Nb2Ge (P4/nmm)

Nb2Ge was built from Ti2Ge (P4/nmm) by replacing Ti by Nb.

The geometry is from r2SCAN (500 eV cutoff) under symmetry constraints. Values from the hybrid HSE06 follow a separate relaxation.

Computing times, on virtual CPUs of a shared AMD EPYC server
Method | k-points | One run
r2SCAN | 11×11×6 | 44 s on 1 CPU
r2SCAN+rVV10 | 11×11×6 | 24 s on 1 CPU
HSE06 | 9×9×5 | 32 s on 6 CPUs
HSE12s | 9×9×5 | 43 s on 6 CPUs
PBEsol+DMFT (w2dynamics) | 12×12×6 | not given
One run is the wall time to compute the 6-atom cell from scratch, at fixed geometry with those k-points, plus any analysis of its bands, orbitals and charges, which differs between methods. DMFT's k-points and times are for primitive cells, which can have fewer atoms, and one run covers its bands and all the iterations of its loop.

The plasma energy is the unscreened one, from the bands' slopes on the Fermi surface, which was sampled on a fine grid of its own, and not on the k-mesh. It is not the plasmon's energy, which is shifted by transitions between bands. Among metals that have been measured, Drude fits to optical data mostly come within 10% of such values for simple and noble metals. They are up to about 40% lower for transition metals and their compounds, and lower still for strongly correlated ones. The mean over directions is a root mean square. The product ρλ of resistivity and mean free path follows from the Fermi surface alone, which was sampled on a fine grid of its own, and not on the k-mesh. It assumes one mean free path λ for all electrons, and gives neither ρ nor λ by itself. The smaller it is, the less resistivity a thin film's or wire's surfaces add. As a guide to real films it is rough: among metals that have been measured, fits to resistivity against thickness match it for some, and are larger for most, at times tenfold. The mean over directions is a harmonic one. HSE06 tends to make a metal's bands too wide and its moments too large, so a GGA is often nearer to measurement.

The crystal is tetragonal (P4/nmm). Its primitive cell in POSCAR format:
Nb2Ge
1.0
3.7564 0 0
0 3.7564 0
0 0 7.3135
Nb Ge
4 2
Direct
0 0 0
0.5 0.5 0
0.5 0 0.3605
0 0.5 0.6395
0.5 0 0.7238
0 0.5 0.2762

Method | Formation energy (eV/atom) | Volume per atom (Å³) | Drude plasma energy (mean over directions), in eV | Resistivity times mean free path, ρλ (mean over directions), in 10⁻¹⁶ Ω m²
r2SCAN | −0.431 | 17.20 | 4.43 | 13.6
HSE06 | −0.494 | 16.98 | n/a | n/a

It has no band gap in r2SCAN, and the states at the Fermi level are mainly Nb d. It has none in HSE06 or HSE12s either. Dynamical mean-field theory (PBEsol+DMFT in w2dynamics; U = 3 eV and J = 0.48 eV on Nb d) describes the paramagnet at 600 K. Such results depend on U and J. The paramagnet is a Fermi liquid. It has a mass enhancement of 1.1 and no large unscreened d moment.

At 0 K, PBEsol in a DFT program finds it unstable against strain.